Trigonal Rb3InO2 from first principles

Rb3InO2 was built from Na3AuO2 (R-3c; itself made from Na3AuS2 by substitution) by replacing Na by Rb, then replacing Au by In.

PBE: plane-wave DFT (VASP), gave the structure
HSE03: hybrid DFT (VASP), at the PBE geometry

Computing times, on virtual CPUs of a shared server
Method | k-points | One run
PBE (VASP) | 4×4×4 | 5.9 min on 1 CPU
HSE03 (VASP) | 2×2×2 | 4.8 min on 4 CPUs
One run is the wall time to compute the 12-atom cell from scratch, at fixed geometry with those k-points, plus any analysis of its bands, orbitals and charges, which differs between methods.

A machine-learned potential finds that this structure, once disturbed, distorts and gains at least 250 meV per atom.

Property | Method and value
Band gap (eV) | PBE gives 0.03, HSE03 gives 0.42
Formation energy (eV/atom) | PBE gives −0.790
Volume per atom (Å³) | PBE gives 33.48

The hybrid HSE06@PBE in the program GPAW has no result, as it needs a gap in the underlying bands, and they have none. The machine-learned potential SevenNet-0 has no result, as it relaxes the crystal to another structure.

data_Rb3InO2
_symmetry_space_group_name_H-M 'R-3c'
_symmetry_Int_Tables_number 167
_cell_length_a 9.333
_cell_length_b 9.333
_cell_length_c 15.98
_cell_angle_alpha 90
_cell_angle_beta 90
_cell_angle_gamma 120
loop_
_atom_site_label
_atom_site_fract_x
_atom_site_fract_y
_atom_site_fract_z
O1 0 0 0.1357
Rb1 0 0.2301 0.25
In1 0 0 0